Relaxed structures: LaCuSe2

In LaCuSe2, one Se atom in 16 (3-fold site) was replaced by P, Cl or Sb. All runs used one cell of 32 atoms, in which the atoms and the lattice relaxed.

LaCuSe2 (P21/c), relaxed in r2SCAN:
{"group": "P2_1/c", "cell": {"a": 6.852, "b": 7.594, "c": 7.244, "beta": 97.24}, "sites": [["Cu", "4e", 0.4318, 0.1578, 0.9526], ["La", "4e", 0.191, 0.5503, 0.7996], ["Se", "4e", 0.0904, 0.2251, 0.9985], ["Se", "4e", 0.4087, 0.6143, 0.223]]}

LaCuSe2 (P21/c), relaxed in PBEsol:
{"group": "P2_1/c", "cell": {"a": 6.692, "b": 7.511, "c": 7.139, "beta": 96.85}, "sites": [["Cu", "4e", 0.4389, 0.1623, 0.9545], ["La", "4e", 0.1903, 0.5498, 0.7994], ["Se", "4e", 0.0928, 0.2239, 0.9998], ["Se", "4e", 0.4003, 0.609, 0.2224]]}

P substituting for Se (3-fold site) in LaCuSe2 (P21/c), 1 in 16, spin-polarized, relaxed in r2SCAN:
32
Lattice="5.8967 0.0047 7.1654 -6.8464 7.5905 0.0011 -6.8498 -7.5935 -0.0062" pbc="T T T"
Se -6.221 -5.891 -0.005
Se -7.48 -1.722 0.014
Se -6.211 1.707 0
Se -7.478 5.878 0.016
Cu -3.069 -1.399 0.374
Cu -9.834 -1.176 0.38
La -8.338 -4.193 1.43
La -8.362 3.413 1.443
Se -4.251 4.662 1.61
P -4.233 -2.893 1.654
Se -9.93 0.866 1.976
Se -3.059 0.861 1.984
La -5.818 -0.428 2.149
La 1.019 -0.395 2.159
Cu -4.376 -4.769 3.016
Cu -4.32 2.58 3.23
Se -7.96 -2.092 3.598
Se -1.087 -2.082 3.62
Se -6.693 2.084 3.588
Se 0.164 2.084 3.573
Cu -3.501 -2.513 3.797
Cu -3.482 4.99 3.949
La -8.813 0.39 5.014
La -1.954 0.398 5.026
Se -4.721 -0.865 5.201
Se 2.116 -0.86 5.203
Se -3.557 -4.686 5.529
Se -3.532 2.925 5.56
La 0.555 4.176 5.731
La 0.565 -3.403 5.793
Cu -4.795 1.185 6.798
Cu 2.071 1.189 6.822

P substituting for Se (3-fold site) in LaCuSe2 (P21/c), 1 in 16, spin-polarized, relaxed in PBEsol:
32
Lattice="5.7658 0.0055 7.0711 -6.6749 7.5103 -0.0141 -6.6838 -7.5183 -0.0184" pbc="T T T"
Se -6.052 -5.849 -0.007
Se -7.316 -1.697 -0.012
Se -6.04 1.687 0.003
Se -7.316 5.822 -0.011
Cu -9.644 -1.205 0.336
Cu -3.034 -1.376 0.37
La -8.109 -4.149 1.396
La -8.154 3.382 1.407
P -4.206 -2.921 1.59
Se -4.192 4.571 1.568
Se -9.628 0.817 1.935
Se -2.916 0.812 1.952
La -5.675 -0.417 2.1
La 0.989 -0.394 2.129
Cu -4.217 -4.781 3.002
Cu -4.154 2.524 3.185
Se -7.773 -2.078 3.515
Se -6.498 2.068 3.531
Se 0.184 2.061 3.538
Se -1.072 -2.079 3.562
Cu -3.463 -2.449 3.703
Cu -3.432 4.97 3.872
La -8.584 0.379 4.92
La -1.886 0.385 4.951
Se -4.648 -0.821 5.102
Se 2.016 -0.812 5.125
Se -3.408 -4.6 5.442
Se -3.368 2.931 5.475
La 0.547 4.132 5.642
La 0.564 -3.374 5.722
Cu -4.613 1.206 6.699
Cu 2.079 1.202 6.733

Cl substituting for Se (3-fold site) in LaCuSe2 (P21/c), 1 in 16, relaxed in r2SCAN:
32
Lattice="5.8817 0.0164 7.3968 -6.7444 7.641 -0.058 -6.7643 -7.6595 -0.0758" pbc="T T T"
Cu -2.944 -0.975 0.033
Cu -9.783 -1.253 0.206
Cl -4.159 -2.743 1.205
La -8.248 -4.223 1.38
La -8.272 3.425 1.387
Se -4.24 4.688 1.502
Se -9.729 0.843 1.905
La -5.723 -0.32 2.032
La 0.964 -0.408 2.129
Se -2.984 0.889 2.062
Cu -4.171 2.619 3.352
Se -7.748 -2.11 3.516
Se -6.573 2.096 3.529
Cu -4.262 -5.651 3.603
Se -1.202 -2.11 3.603
Se 0.138 2.107 3.634
Cu -3.388 5.044 3.792
Se 2.137 -0.926 5.109
La -8.568 0.314 5.077
La -1.924 0.466 5.109
Cu -2.937 -2.504 5.306
Se -4.705 -0.814 5.27
Se -3.456 -4.807 5.674
La 0.557 -3.432 5.699
Se -3.452 2.955 5.724
La 0.572 4.218 5.816
Cu -4.667 1.166 6.942
Cu 2.07 1.37 7.214
Se -0.271 -5.867 7.307
Se -1.489 -1.72 7.271
Se -0.306 1.768 7.305
Se -1.506 5.895 7.309

Cl substituting for Se (3-fold site) in LaCuSe2 (P21/c), 1 in 16, relaxed in PBEsol:
32
Lattice="5.7628 0.0273 7.309 -6.5813 7.5615 -0.0672 -6.6033 -7.5822 -0.1056" pbc="T T T"
Cu -2.918 -1.015 0.034
Cu -9.59 -1.261 0.179
Cl -4.095 -2.733 1.158
La -8.053 -4.163 1.315
La -8.087 3.384 1.349
Se -4.201 4.597 1.489
Se -9.421 0.76 1.835
La -5.584 -0.306 1.99
Se -2.847 0.841 2.009
La 0.921 -0.389 2.091
Cu -4.026 2.581 3.272
Se -7.56 -2.1 3.434
Se -1.201 -2.081 3.529
Se -6.393 2.096 3.464
Cu -4.115 -5.717 3.581
Se 0.154 2.113 3.578
Cu -3.33 5.023 3.745
Se 2.069 -0.832 5.039
La -8.293 0.299 4.999
La -1.861 0.471 5.03
Se -4.648 -0.746 5.183
Cu -2.89 -2.43 5.253
Se -3.291 -4.741 5.567
La 0.55 -3.372 5.603
Se -3.299 2.992 5.609
La 0.582 4.164 5.739
Cu -4.485 1.209 6.836
Cu 2.076 1.379 7.108
Se -0.221 -5.781 7.207
Se -1.436 -1.667 7.161
Se -0.275 1.753 7.206
Se -1.456 5.833 7.205

Sb substituting for Se (3-fold site) in LaCuSe2 (P21/c), 1 in 16, relaxed in r2SCAN:
32
Lattice="5.8959 -0.0447 7.2704 -6.862 7.6768 -0.0392 -6.7766 -7.6015 -0.0142" pbc="T T T"
Cu -3.022 -1.258 0.294
Cu -9.812 -1.139 0.319
La -8.266 3.479 1.402
La -8.204 -4.138 1.451
Se -4.257 4.702 1.59
Sb -4.373 -2.988 1.692
Se -9.814 0.899 1.955
Se -3.068 0.893 1.991
La -5.911 -0.266 2.103
La 1.049 -0.403 2.155
Cu -4.286 2.638 3.249
Cu -4.186 -5.008 3.3
Se -7.911 -2.053 3.615
Se -1.083 -2.082 3.617
Se 0.173 2.049 3.609
Se -6.678 2.157 3.595
Cu -3.506 5.055 3.934
Cu -3.422 -2.638 4.075
La -8.76 0.415 5.063
La -1.96 0.398 5.05
Se 2.118 -0.882 5.236
Se -4.703 -0.845 5.261
Se -3.517 2.958 5.582
Se -3.458 -4.721 5.669
La 0.549 4.193 5.734
La 0.566 -3.435 5.765
Cu -4.731 1.218 6.878
Cu 2.069 1.18 6.949
Se -0.239 -5.927 7.246
Se -1.564 -1.708 7.216
Se -0.311 1.735 7.192
Se -1.572 5.92 7.227

Sb substituting for Se (3-fold site) in LaCuSe2 (P21/c), 1 in 16, relaxed in PBEsol:
32
Lattice="5.7559 -0.0436 7.1829 -6.6791 7.5973 -0.0542 -6.5961 -7.5229 -0.0306" pbc="T T T"
Cu -3.003 -1.256 0.29
Cu -9.599 -1.167 0.267
La -7.957 -4.083 1.414
La -8.038 3.453 1.365
Se -4.195 4.616 1.55
Sb -4.35 -3.033 1.644
Se -9.479 0.852 1.91
Se -2.912 0.843 1.96
La 1.019 -0.396 2.126
La -5.739 -0.262 2.065
Cu -4.111 2.579 3.205
Cu -4 -5.014 3.271
Se -1.069 -2.067 3.549
Se -7.71 -2.035 3.538
Se -6.472 2.139 3.533
Se 0.205 2.036 3.569
Cu -3.459 5.042 3.86
Cu -3.382 -2.565 3.991
La -8.515 0.407 4.969
La -1.885 0.39 4.979
Se -4.628 -0.791 5.162
Se 2.004 -0.831 5.169
Se -3.347 2.972 5.502
Se -3.29 -4.624 5.592
La 0.549 -3.408 5.677
La 0.536 4.146 5.657
Cu -4.53 1.242 6.788
Cu 2.079 1.196 6.864
Se -1.513 -1.675 7.101
Se -0.268 1.71 7.105
Se -1.544 5.872 7.116
Se -0.192 -5.88 7.151
